Relaxed structures: Hf2Pt2InSb

Films of Hf2Pt2InSb with (110) faces were cut to different thicknesses. Each has the bulk's composition, and bare surfaces. Indices refer to the conventional cell of the ordered crystal (I-42d). The in-plane lattice was held at the bulk's, and all atoms relaxed.

Hf2Pt2InSb (I-42d), relaxed in r2SCAN+D3(BJ):
{"group": "I-42d", "cell": {"a": 6.316, "c": 12.673}, "sites": [["Hf", "8c", 0, 0, 0.2452], ["In", "4a", 0, 0, 0], ["Pt", "8d", 0.2445, 0.75, 0.625], ["Sb", "4b", 0, 0, 0.5]]}

The (110) surface of Hf2Pt2InSb (I-42d), 4.5 Å film, relaxed in r2SCAN:
12
Lattice="7.785 -0.0012 0 -2.6172 7.3319 0 0 0 15.2802" pbc="T T F"
In 2.524 3.771 6.226
Sb 5.131 7.299 6.309
Pt 2.641 0.893 6.509
Hf 5.134 1.803 6.725
Pt 5.25 4.509 6.662
Hf 0.008 5.549 6.87
Hf 1.316 1.883 8.41
Pt 6.559 0.843 8.618
Hf 3.826 5.469 8.555
Pt 1.332 4.559 8.771
Sb 6.439 3.633 8.971
In 3.833 0.105 9.054

The (110) surface of Hf2Pt2InSb (I-42d), 4.5 Å film, relaxed in PBEsol:
12
Lattice="7.7407 0 0 -2.6012 7.2906 0 0 0 15.2802" pbc="T T F"
In 2.535 3.739 6.287
Sb 5.097 7.253 6.301
Pt 2.616 0.892 6.515
Hf 5.12 1.796 6.697
Pt 5.225 4.49 6.673
Hf -0.019 5.525 6.869
Hf 1.282 1.88 8.411
Pt 6.525 0.844 8.607
Hf 3.819 5.441 8.583
Pt 1.315 4.537 8.766
In 3.836 0.094 8.993
Sb 6.398 3.608 8.979

The (110) surface of Hf2Pt2InSb (I-42d), 4.5 Å film, relaxed in r2SCAN+D3(BJ):
12
Lattice="7.7522 -0.0007 0 -2.6057 7.3012 0 0 0 15.2802" pbc="T T F"
In 2.51 3.761 6.215
Sb 5.101 7.272 6.304
Pt 2.627 0.892 6.498
Pt 5.228 4.489 6.649
Hf 5.125 1.788 6.718
Hf 0.012 5.523 6.869
Hf 1.315 1.873 8.411
Pt 6.531 0.839 8.631
Hf 3.822 5.438 8.563
Pt 1.324 4.543 8.782
Sb 6.404 3.622 8.976
In 3.813 0.111 9.065

The (110) surface of Hf2Pt2InSb (I-42d), 6.7 Å film, relaxed in r2SCAN:
18
Lattice="7.785 -0.0012 0 -2.6172 7.3319 0 0 0 17.5102" pbc="T T F"
In 2.597 3.653 6.332
Sb 7.694 0.018 6.356
Pt 2.613 0.897 6.599
Hf 5.162 1.801 6.566
Hf -0.09 5.553 6.629
Pt 5.208 4.516 6.668
Pt 1.269 4.579 8.703
Pt 6.483 0.93 8.807
Hf 1.346 1.795 8.755
Sb -1.258 3.63 8.755
Hf 3.858 5.511 8.755
In 1.314 7.304 8.755
Pt 5.248 4.573 10.842
Pt 2.618 0.903 10.911
Hf 5.109 1.883 10.881
Hf 0.005 5.53 10.944
Sb 2.535 3.745 11.155
In -2.601 7.324 11.178

The (110) surface of Hf2Pt2InSb (I-42d), 6.7 Å film, relaxed in PBEsol:
18
Lattice="7.7407 0 0 -2.6012 7.2906 0 0 0 17.5102" pbc="T T F"
Sb 7.652 0.024 6.366
In 2.601 3.623 6.382
Pt 2.591 0.892 6.6
Hf 5.137 1.792 6.578
Hf -0.093 5.532 6.646
Pt 5.18 4.507 6.666
Pt 1.269 4.549 8.708
Pt 6.453 0.922 8.802
Hf 1.339 1.785 8.755
Sb -1.256 3.614 8.755
Hf 3.838 5.479 8.755
In 1.302 7.267 8.755
Pt 5.205 4.542 10.844
Pt 2.6 0.905 10.91
Hf 5.069 1.874 10.864
Hf 0.007 5.496 10.932
Sb 2.517 3.721 11.144
In -2.57 7.269 11.128

The (110) surface of Hf2Pt2InSb (I-42d), 6.7 Å film, relaxed in r2SCAN+D3(BJ):
18
Lattice="7.7522 -0.0007 0 -2.6057 7.3012 0 0 0 17.5102" pbc="T T F"
In 2.578 3.648 6.313
Sb 7.657 0.02 6.354
Pt 2.6 0.896 6.594
Hf 5.146 1.792 6.562
Hf -0.078 5.525 6.62
Pt 5.187 4.499 6.663
Pt 1.267 4.559 8.703
Pt 6.458 0.924 8.807
Hf 1.343 1.786 8.755
Sb -1.254 3.616 8.755
Hf 3.846 5.485 8.755
In 1.305 7.276 8.755
Pt 5.226 4.553 10.847
Pt 2.603 0.901 10.916
Hf 5.096 1.867 10.89
Hf 0.009 5.503 10.948
Sb 2.522 3.733 11.156
In -2.602 7.298 11.197

The (110) surface of Hf2Pt2InSb (I-42d), 8.9 Å film, relaxed in r2SCAN:
24
Lattice="7.785 -0.0012 0 -2.6172 7.3319 0 0 0 19.7402" pbc="T T F"
Sb 7.687 0.034 6.309
In 2.558 3.685 6.295
Hf 5.149 1.822 6.545
Pt 2.621 0.892 6.603
Pt 5.213 4.524 6.698
Hf -0.047 5.528 6.66
Pt 6.494 0.94 8.729
Hf 1.335 1.788 8.699
Hf 3.868 5.546 8.714
In 3.931 0.004 8.806
Sb -1.265 3.633 8.811
Pt 1.281 4.59 8.752
In 0.038 0.005 10.934
Sb 2.627 3.632 10.929
Pt 2.602 0.94 11.012
Hf 5.228 1.788 11.041
Pt 5.173 4.589 10.988
Hf -0.025 5.546 11.026
Pt 1.321 4.524 13.043
Pt 6.514 0.891 13.137
Hf 3.846 5.528 13.081
Hf 1.256 1.823 13.195
Sb 3.794 0.035 13.431
In 6.45 3.685 13.446

The (110) surface of Hf2Pt2InSb (I-42d), 8.9 Å film, relaxed in PBEsol:
24
Lattice="7.7407 0 0 -2.6012 7.2906 0 0 0 19.7402" pbc="T T F"
Sb 7.657 0.031 6.327
In 2.586 3.638 6.384
Hf 5.131 1.809 6.548
Pt 2.603 0.889 6.618
Pt 5.189 4.512 6.708
Hf -0.063 5.519 6.683
Pt 6.457 0.932 8.719
Hf 1.318 1.778 8.712
Hf 3.838 5.515 8.726
In 3.901 0.011 8.815
Sb -1.27 3.612 8.821
Pt 1.265 4.562 8.751
In 0.03 0.011 10.925
Sb 2.6 3.612 10.92
Pt 2.586 0.932 11.021
Hf 5.188 1.778 11.028
Pt 5.135 4.562 10.989
Hf -0.033 5.515 11.014
Pt 1.319 4.512 13.032
Pt 6.473 0.889 13.122
Hf 3.807 5.519 13.057
Hf 1.261 1.809 13.192
Sb 3.786 0.031 13.414
In -1.284 3.638 13.356

The (110) surface of Hf2Pt2InSb (I-42d), 8.9 Å film, relaxed in r2SCAN+D3(BJ):
24
Lattice="7.7522 -0.0007 0 -2.6057 7.3012 0 0 0 19.7402" pbc="T T F"
Sb 7.652 0.036 6.31
In 2.536 3.681 6.283
Hf 5.131 1.812 6.544
Pt 2.607 0.891 6.601
Pt 5.191 4.505 6.692
Hf -0.038 5.501 6.659
Pt 6.469 0.935 8.731
Hf 1.334 1.779 8.701
Hf 3.854 5.519 8.714
In 3.913 0.005 8.806
Sb -1.261 3.619 8.809
Pt 1.277 4.567 8.757
In 0.037 0.005 10.935
Sb 2.615 3.619 10.931
Pt 2.592 0.936 11.009
Hf 5.21 1.779 11.039
Pt 5.154 4.567 10.983
Hf -0.022 5.519 11.026
Pt 1.315 4.506 13.048
Pt 6.484 0.89 13.139
Hf 3.838 5.501 13.082
Hf 1.255 1.812 13.196
Sb 3.776 0.037 13.43
In 6.412 3.68 13.458
